Relaxed structures: W3MoSe8

In W3MoSe8, every Se atom was replaced by S or Te. Each began in the structure of W3MoSe8, and the atoms and the lattice relaxed within its symmetry.

W3MoSe8 (P-6m2), relaxed in rVV10:
{"group": "P-6m2", "cell": {"a": 3.353, "c": 26.335}, "sites": [["Mo", "1b", 0, 0, 0.5], ["Se", "2g", 0, 0, 0.1858], ["Se", "2g", 0, 0, 0.3146], ["Se", "2h", "1/3", "2/3", 0.0644], ["Se", "2h", "1/3", "2/3", 0.4359], ["W", "1a", 0, 0, 0], ["W", "2h", "1/3", "2/3", 0.2502]]}

W3MoS8 (P-6m2), relaxed in rVV10:
{"group": "P-6m2", "cell": {"a": 3.214, "c": 24.934}, "sites": [["Mo", "1b", 0, 0, 0.5], ["S", "2g", 0, 0, 0.1867], ["S", "2g", 0, 0, 0.3139], ["S", "2h", "1/3", "2/3", 0.0636], ["S", "2h", "1/3", "2/3", 0.4368], ["W", "1a", 0, 0, 0], ["W", "2h", "1/3", "2/3", 0.2503]]}

W3MoTe8 (P-6m2), relaxed in rVV10:
{"group": "P-6m2", "cell": {"a": 3.597, "c": 28.486}, "sites": [["Mo", "1b", 0, 0, 0.5], ["Te", "2g", 0, 0, 0.1859], ["Te", "2g", 0, 0, 0.3143], ["Te", "2h", "1/3", "2/3", 0.0642], ["Te", "2h", "1/3", "2/3", 0.436], ["W", "1a", 0, 0, 0], ["W", "2h", "1/3", "2/3", 0.2501]]}

W3MoS8 (P-6m2), held on the lattice of W3MoSe8, relaxed in rVV10:
{"group": "P-6m2", "cell": {"a": 3.353, "c": 26.34}, "sites": [["Mo", "1b", 0, 0, 0.5], ["S", "2g", 0, 0, 0.1918], ["S", "2g", 0, 0, 0.3091], ["S", "2h", "1/3", "2/3", 0.0587], ["S", "2h", "1/3", "2/3", 0.4415], ["W", "1a", 0, 0, 0], ["W", "2h", "1/3", "2/3", 0.2505]]}
